Relaxed structures: CaLa2Hg3

In CaLa2Hg3, every Ca atom was replaced by Mg, Sr or Ba. Each began in the structure of CaLa2Hg3, and the atoms and the lattice relaxed within its symmetry.

CaLa2Hg3 (P4/mmm), relaxed in LDA (VASP):
{"group": "P4/mmm", "cell": {"a": 3.714, "c": 11.529}, "sites": [["Ca", "1a", 0, 0, 0], ["Hg", "1d", 0.5, 0.5, 0.5], ["Hg", "2h", 0.5, 0.5, 0.1575], ["La", "2g", 0, 0, 0.3287]]}

CaLa2Hg3 (P4/mmm), relaxed in r2SCAN+D3(BJ) (our DFT code):
{"group": "P4/mmm", "cell": {"a": 3.807, "c": 11.617}, "sites": [["Ca", "1a", 0, 0, 0], ["Hg", "1d", 0.5, 0.5, 0.5], ["Hg", "2h", 0.5, 0.5, 0.1596], ["La", "2g", 0, 0, 0.3296]]}

CaLa2Hg3 (P4/mmm), relaxed in HSEsol (our DFT code):
{"group": "P4/mmm", "cell": {"a": 3.833, "c": 11.498}, "sites": [["Ca", "1a", 0, 0, 0], ["Hg", "1d", 0.5, 0.5, 0.5], ["Hg", "2h", 0.5, 0.5, 0.1658], ["La", "2g", 0, 0, 0.3305]]}

CaLa2Hg3 (P4/mmm), relaxed in WC (SIESTA):
{"group": "P4/mmm", "cell": {"a": 3.717, "c": 11.562}, "sites": [["Ca", "1a", 0, 0, 0], ["Hg", "1d", 0.5, 0.5, 0.5], ["Hg", "2h", 0.5, 0.5, 0.1546], ["La", "2g", 0, 0, 0.3278]]}

MgLa2Hg3 (P4/mmm), relaxed in PBEsol (our DFT code):
{"group": "P4/mmm", "cell": {"a": 3.526, "c": 12.095}, "sites": [["Hg", "1d", 0.5, 0.5, 0.5], ["Hg", "2h", 0.5, 0.5, 0.1386], ["La", "2g", 0, 0, 0.319], ["Mg", "1a", 0, 0, 0]]}

MgLa2Hg3 (P4/mmm), relaxed in LDA (VASP):
{"group": "P4/mmm", "cell": {"a": 3.472, "c": 12.043}, "sites": [["Hg", "1d", 0.5, 0.5, 0.5], ["Hg", "2h", 0.5, 0.5, 0.1367], ["La", "2g", 0, 0, 0.3186], ["Mg", "1a", 0, 0, 0]]}

MgLa2Hg3 (P4/mmm), relaxed in r2SCAN+D3(BJ) (our DFT code):
{"group": "P4/mmm", "cell": {"a": 3.542, "c": 12.16}, "sites": [["Hg", "1d", 0.5, 0.5, 0.5], ["Hg", "2h", 0.5, 0.5, 0.1365], ["La", "2g", 0, 0, 0.3183], ["Mg", "1a", 0, 0, 0]]}

MgLa2Hg3 (P4/mmm), relaxed in HSEsol (our DFT code):
{"group": "P4/mmm", "cell": {"a": 3.556, "c": 12.044}, "sites": [["Hg", "1d", 0.5, 0.5, 0.5], ["Hg", "2h", 0.5, 0.5, 0.1335], ["La", "2g", 0, 0, 0.3172], ["Mg", "1a", 0, 0, 0]]}

MgLa2Hg3 (P4/mmm), relaxed in HSE06 (our DFT code) (doubtful: it relaxed to a cell whose proportions differ from the given one's by over 8%):
{"group": "P4/mmm", "cell": {"a": 3.771, "c": 11.407}, "sites": [["Hg", "1d", 0.5, 0.5, 0.5], ["Hg", "2h", 0.5, 0.5, 0.1458], ["La", "2g", 0, 0, 0.3218], ["Mg", "1a", 0, 0, 0]]}

SrLa2Hg3 (P4/mmm), relaxed in PBEsol (our DFT code):
{"group": "P4/mmm", "cell": {"a": 3.861, "c": 11.672}, "sites": [["Hg", "1d", 0.5, 0.5, 0.5], ["Hg", "2h", 0.5, 0.5, 0.1782], ["La", "2g", 0, 0, 0.3372], ["Sr", "1a", 0, 0, 0]]}

SrLa2Hg3 (P4/mmm), relaxed in LDA (VASP):
{"group": "P4/mmm", "cell": {"a": 3.811, "c": 11.57}, "sites": [["Hg", "1d", 0.5, 0.5, 0.5], ["Hg", "2h", 0.5, 0.5, 0.1762], ["La", "2g", 0, 0, 0.3362], ["Sr", "1a", 0, 0, 0]]}

SrLa2Hg3 (P4/mmm), relaxed in r2SCAN+D3(BJ) (our DFT code):
{"group": "P4/mmm", "cell": {"a": 3.892, "c": 11.728}, "sites": [["Hg", "1d", 0.5, 0.5, 0.5], ["Hg", "2h", 0.5, 0.5, 0.177], ["La", "2g", 0, 0, 0.3365], ["Sr", "1a", 0, 0, 0]]}

SrLa2Hg3 (P4/mmm), relaxed in HSEsol (our DFT code):
{"group": "P4/mmm", "cell": {"a": 3.894, "c": 11.677}, "sites": [["Hg", "1d", 0.5, 0.5, 0.5], ["Hg", "2h", 0.5, 0.5, 0.1806], ["La", "2g", 0, 0, 0.3357], ["Sr", "1a", 0, 0, 0]]}

SrLa2Hg3 (P4/mmm), relaxed in HSE06 (our DFT code):
{"group": "P4/mmm", "cell": {"a": 3.948, "c": 11.837}, "sites": [["Hg", "1d", 0.5, 0.5, 0.5], ["Hg", "2h", 0.5, 0.5, 0.1816], ["La", "2g", 0, 0, 0.336], ["Sr", "1a", 0, 0, 0]]}

BaLa2Hg3 (P4/mmm), relaxed in PBEsol (our DFT code):
{"group": "P4/mmm", "cell": {"a": 3.903, "c": 11.888}, "sites": [["Ba", "1a", 0, 0, 0], ["Hg", "1d", 0.5, 0.5, 0.5], ["Hg", "2h", 0.5, 0.5, 0.1904], ["La", "2g", 0, 0, 0.3411]]}

BaLa2Hg3 (P4/mmm), relaxed in LDA (VASP):
{"group": "P4/mmm", "cell": {"a": 3.854, "c": 11.78}, "sites": [["Ba", "1a", 0, 0, 0], ["Hg", "1d", 0.5, 0.5, 0.5], ["Hg", "2h", 0.5, 0.5, 0.1894], ["La", "2g", 0, 0, 0.3405]]}

BaLa2Hg3 (P4/mmm), relaxed in r2SCAN+D3(BJ) (our DFT code):
{"group": "P4/mmm", "cell": {"a": 3.942, "c": 11.956}, "sites": [["Ba", "1a", 0, 0, 0], ["Hg", "1d", 0.5, 0.5, 0.5], ["Hg", "2h", 0.5, 0.5, 0.1909], ["La", "2g", 0, 0, 0.3409]]}

BaLa2Hg3 (P4/mmm), relaxed in HSEsol (our DFT code):
{"group": "P4/mmm", "cell": {"a": 3.943, "c": 11.847}, "sites": [["Ba", "1a", 0, 0, 0], ["Hg", "1d", 0.5, 0.5, 0.5], ["Hg", "2h", 0.5, 0.5, 0.1921], ["La", "2g", 0, 0, 0.3396]]}

BaLa2Hg3 (P4/mmm), relaxed in HSE06 (our DFT code):
{"group": "P4/mmm", "cell": {"a": 3.999, "c": 12.013}, "sites": [["Ba", "1a", 0, 0, 0], ["Hg", "1d", 0.5, 0.5, 0.5], ["Hg", "2h", 0.5, 0.5, 0.1926], ["La", "2g", 0, 0, 0.3398]]}

BaLa2Hg3 (P4/mmm), relaxed in WC (SIESTA):
{"group": "P4/mmm", "cell": {"a": 3.829, "c": 11.862}, "sites": [["Ba", "1a", 0, 0, 0], ["Hg", "1d", 0.5, 0.5, 0.5], ["Hg", "2h", 0.5, 0.5, 0.1858], ["La", "2g", 0, 0, 0.3394]]}

BaLa2Hg3 (P4/mmm), held on the lattice of CaLa2Hg3, relaxed in r2SCAN (our DFT code):
{"group": "P4/mmm", "cell": {"a": 3.847, "c": 11.652}, "sites": [["Ba", "1a", 0, 0, 0], ["Hg", "1d", 0.5, 0.5, 0.5], ["Hg", "2h", 0.5, 0.5, 0.1869], ["La", "2g", 0, 0, 0.3397]]}

BaLa2Hg3 (P4/mmm), held on the lattice of CaLa2Hg3, relaxed in PBEsol (our DFT code):
{"group": "P4/mmm", "cell": {"a": 3.784, "c": 11.544}, "sites": [["Ba", "1a", 0, 0, 0], ["Hg", "1d", 0.5, 0.5, 0.5], ["Hg", "2h", 0.5, 0.5, 0.1852], ["La", "2g", 0, 0, 0.3394]]}

BaLa2Hg3 (P4/mmm), held on the lattice of CaLa2Hg3, relaxed in LDA (VASP):
{"group": "P4/mmm", "cell": {"a": 3.713, "c": 11.536}, "sites": [["Ba", "1a", 0, 0, 0], ["Hg", "1d", 0.5, 0.5, 0.5], ["Hg", "2h", 0.5, 0.5, 0.1834], ["La", "2g", 0, 0, 0.3387]]}

BaLa2Hg3 (P4/mmm), held on the lattice of CaLa2Hg3, relaxed in r2SCAN+D3(BJ) (our DFT code):
{"group": "P4/mmm", "cell": {"a": 3.807, "c": 11.618}, "sites": [["Ba", "1a", 0, 0, 0], ["Hg", "1d", 0.5, 0.5, 0.5], ["Hg", "2h", 0.5, 0.5, 0.1855], ["La", "2g", 0, 0, 0.3394]]}

BaLa2Hg3 (P4/mmm), held on the lattice of CaLa2Hg3, relaxed in HSEsol (our DFT code):
{"group": "P4/mmm", "cell": {"a": 3.833, "c": 11.498}, "sites": [["Ba", "1a", 0, 0, 0], ["Hg", "1d", 0.5, 0.5, 0.5], ["Hg", "2h", 0.5, 0.5, 0.1874], ["La", "2g", 0, 0, 0.3384]]}

BaLa2Hg3 (P4/mmm), held on the lattice of CaLa2Hg3, relaxed in HSE06 (our DFT code):
{"group": "P4/mmm", "cell": {"a": 3.886, "c": 11.639}, "sites": [["Ba", "1a", 0, 0, 0], ["Hg", "1d", 0.5, 0.5, 0.5], ["Hg", "2h", 0.5, 0.5, 0.188], ["La", "2g", 0, 0, 0.3386]]}
